Relaxed structures: LiCa2TcH6

In LiCa2TcH6, one Tc atom in 4 was replaced by Mn, Fe or Mo. All runs used one cell of 40 atoms, in which the atoms and the lattice relaxed.

LiCa2TcH6 (Fm-3m), relaxed in r2SCAN:
{"group": "Fm-3m", "cell": {"a": 7.299}, "sites": [["Ca", "8c", 0.25, 0.25, 0.25], ["H", "24e", 0, 0, 0.2567], ["Li", "4a", 0, 0, 0], ["Tc", "4b", 0, 0, 0.5]]}

Mn substituting for Tc in LiCa2TcH6 (Fm-3m), 1 in 4, relaxed in r2SCAN:
{"group": "Pm-3m", "cell": {"a": 7.256}, "sites": [["Ca", "8g", 0.2518, 0.2518, 0.2518], ["H", "6e", 0, 0, 0.2561], ["H", "6f", 0.2658, 0.5, 0.5], ["H", "12h", 0, 0.2444, 0.5], ["Li", "1a", 0, 0, 0], ["Li", "3c", 0, 0.5, 0.5], ["Mn", "1b", 0.5, 0.5, 0.5], ["Tc", "3d", 0, 0, 0.5]]}

Mn substituting for Tc in LiCa2TcH6 (Fm-3m), 1 in 4, relaxed in PBEsol:
{"group": "Pm-3m", "cell": {"a": 7.206}, "sites": [["Ca", "8g", 0.2517, 0.2517, 0.2517], ["H", "6e", 0, 0, 0.2556], ["H", "6f", 0.2671, 0.5, 0.5], ["H", "12h", 0, 0.2449, 0.5], ["Li", "1a", 0, 0, 0], ["Li", "3c", 0, 0.5, 0.5], ["Mn", "1b", 0.5, 0.5, 0.5], ["Tc", "3d", 0, 0, 0.5]]}

Mn substituting for Tc in LiCa2TcH6 (Fm-3m), 1 in 4, relaxed in r2SCAN+rVV10:
{"group": "Pm-3m", "cell": {"a": 7.233}, "sites": [["Ca", "8g", 0.2518, 0.2518, 0.2518], ["H", "6e", 0, 0, 0.2555], ["H", "6f", 0.2653, 0.5, 0.5], ["H", "12h", 0, 0.245, 0.5], ["Li", "1a", 0, 0, 0], ["Li", "3c", 0, 0.5, 0.5], ["Mn", "1b", 0.5, 0.5, 0.5], ["Tc", "3d", 0, 0, 0.5]]}

Mn substituting for Tc in LiCa2TcH6 (Fm-3m), 1 in 4, relaxed in HSE06:
{"group": "Pm-3m", "cell": {"a": 7.249}, "sites": [["Ca", "8g", 0.2519, 0.2519, 0.2519], ["H", "6e", 0, 0, 0.2558], ["H", "6f", 0.2632, 0.5, 0.5], ["H", "12h", 0, 0.2446, 0.5], ["Li", "1a", 0, 0, 0], ["Li", "3c", 0, 0.5, 0.5], ["Mn", "1b", 0.5, 0.5, 0.5], ["Tc", "3d", 0, 0, 0.5]]}

Fe substituting for Tc in LiCa2TcH6 (Fm-3m), 1 in 4, spin-polarized, relaxed in r2SCAN:
{"group": "Pm-3m", "cell": {"a": 7.259}, "sites": [["Ca", "8g", 0.2516, 0.2516, 0.2516], ["Fe", "1b", 0.5, 0.5, 0.5], ["H", "6e", 0, 0, 0.2562], ["H", "6f", 0.2683, 0.5, 0.5], ["H", "12h", 0, 0.2444, 0.5], ["Li", "1a", 0, 0, 0], ["Li", "3c", 0, 0.5, 0.5], ["Tc", "3d", 0, 0, 0.5]]}

Fe substituting for Tc in LiCa2TcH6 (Fm-3m), 1 in 4, spin-polarized, relaxed in PBEsol:
{"group": "Pm-3m", "cell": {"a": 7.209}, "sites": [["Ca", "8g", 0.2514, 0.2514, 0.2514], ["Fe", "1b", 0.5, 0.5, 0.5], ["H", "6e", 0, 0, 0.2556], ["H", "6f", 0.2702, 0.5, 0.5], ["H", "12h", 0, 0.245, 0.5], ["Li", "1a", 0, 0, 0], ["Li", "3c", 0, 0.5, 0.5], ["Tc", "3d", 0, 0, 0.5]]}

Fe substituting for Tc in LiCa2TcH6 (Fm-3m), 1 in 4, spin-polarized, relaxed in r2SCAN+rVV10:
{"group": "Pm-3m", "cell": {"a": 7.236}, "sites": [["Ca", "8g", 0.2516, 0.2516, 0.2516], ["Fe", "1b", 0.5, 0.5, 0.5], ["H", "6e", 0, 0, 0.2555], ["H", "6f", 0.2677, 0.5, 0.5], ["H", "12h", 0, 0.2451, 0.5], ["Li", "1a", 0, 0, 0], ["Li", "3c", 0, 0.5, 0.5], ["Tc", "3d", 0, 0, 0.5]]}

Mo substituting for Tc in LiCa2TcH6 (Fm-3m), 1 in 4, spin-polarized, relaxed in r2SCAN:
{"group": "Pm-3m", "cell": {"a": 7.335}, "sites": [["Ca", "8g", 0.2487, 0.2487, 0.2487], ["H", "6e", 0, 0, 0.2572], ["H", "6f", 0.2496, 0.5, 0.5], ["H", "12h", 0, 0.2422, 0.5], ["Li", "1a", 0, 0, 0], ["Li", "3c", 0, 0.5, 0.5], ["Mo", "1b", 0.5, 0.5, 0.5], ["Tc", "3d", 0, 0, 0.5]]}

Mo substituting for Tc in LiCa2TcH6 (Fm-3m), 1 in 4, spin-polarized, relaxed in PBEsol:
{"group": "Pm-3m", "cell": {"a": 7.282}, "sites": [["Ca", "8g", 0.249, 0.249, 0.249], ["H", "6e", 0, 0, 0.2568], ["H", "6f", 0.2489, 0.5, 0.5], ["H", "12h", 0, 0.2427, 0.5], ["Li", "1a", 0, 0, 0], ["Li", "3c", 0, 0.5, 0.5], ["Mo", "1b", 0.5, 0.5, 0.5], ["Tc", "3d", 0, 0, 0.5]]}

Mo substituting for Tc in LiCa2TcH6 (Fm-3m), 1 in 4, spin-polarized, relaxed in r2SCAN+rVV10:
{"group": "Pm-3m", "cell": {"a": 7.31}, "sites": [["Ca", "8g", 0.2488, 0.2488, 0.2488], ["H", "6e", 0, 0, 0.2566], ["H", "6f", 0.249, 0.5, 0.5], ["H", "12h", 0, 0.2428, 0.5], ["Li", "1a", 0, 0, 0], ["Li", "3c", 0, 0.5, 0.5], ["Mo", "1b", 0.5, 0.5, 0.5], ["Tc", "3d", 0, 0, 0.5]]}
